Relaxed structures: MnGa4Al

One point defect at a time was put into MnGa4Al: Al-on-Mn antisite; H interstitial; O interstitial. The perfect cell has 24 atoms. Its lattice was held, and the atoms relaxed.

MnGa4Al (I4/mcm), spin-polarized, relaxed in PBEsol:
{"group": "I4/mcm", "cell": {"a": 6.251, "c": 9.658}, "sites": [["Al", "4c", 0, 0, 0], ["Ga", "16l", 0.1579, 0.3421, 0.1451], ["Mn", "4a", 0, 0, 0.25]]}

A neutral Al-on-Mn antisite in MnGa4Al (I4/mcm), 24-atom cell, spin-polarized, relaxed in PBEsol:
{"group": "P422", "cell": {"a": 6.251, "c": 9.658}, "sites": [["Al", "1b", 0, 0, 0.5], ["Al", "2g", 0, 0, 0.242], ["Al", "2h", 0.5, 0.5, 0.2465], ["Ga", "8p", 0.1566, 0.3398, 0.8956], ["Ga", "8p", 0.1618, 0.3644, 0.6127], ["Mn", "1a", 0, 0, 0], ["Mn", "1c", 0.5, 0.5, 0], ["Mn", "1d", 0.5, 0.5, 0.5]]}

A neutral H interstitial in MnGa4Al (I4/mcm), 24-atom cell, spin-polarized, relaxed in PBEsol:
25
Lattice="0 6.2505 0 6.2505 0 0 0 0 -9.6583" pbc="T T T"
Ga 1.079 4.221 -8.286
Ga 4.173 5.25 -8.277
Ga 2.1 1.081 -8.225
Ga 5.206 2.115 -8.203
Mn 0.007 0.025 -7.283
Mn 3.133 3.158 -7.275
Ga 4.06 0.948 -6.204
Ga 0.941 2.21 -6.209
Ga 5.297 4.112 -6.235
Ga 2.169 5.316 -6.205
Al 6.234 0.007 -4.867
Al 3.123 3.133 -4.875
Ga 4.128 1.016 -3.451
Ga 1.013 2.087 -3.483
Ga 5.18 4.173 -3.452
Ga 1.99 5.16 -3.43
Mn 3.128 3.116 -2.456
Mn 6.204 6.243 -2.422
Ga 5.28 2.197 -1.45
Ga 2.138 0.986 -1.431
Ga 1.005 3.897 -1.354
Ga 3.858 5.346 -1.418
H 5.796 5.145 -1.332
Al 0.033 0.154 -0.014
Al 3.187 3.107 -0.031

A neutral O interstitial in MnGa4Al (I4/mcm), 24-atom cell, spin-polarized, relaxed in PBEsol:
{"group": "P-42m", "cell": {"a": 6.251, "c": 9.658}, "sites": [["Al", "4m", 0, 0.5, 0.2511], ["Ga", "4n", 0.1503, 0.1503, 0.8876], ["Ga", "4n", 0.1765, 0.1765, 0.5955], ["Ga", "4n", 0.3127, 0.3127, 0.1085], ["Ga", "4n", 0.3538, 0.3538, 0.3874], ["Mn", "2e", 0, 0.5, 0], ["Mn", "2f", 0, 0.5, 0.5], ["O", "1d", 0.5, 0.5, 0]]}
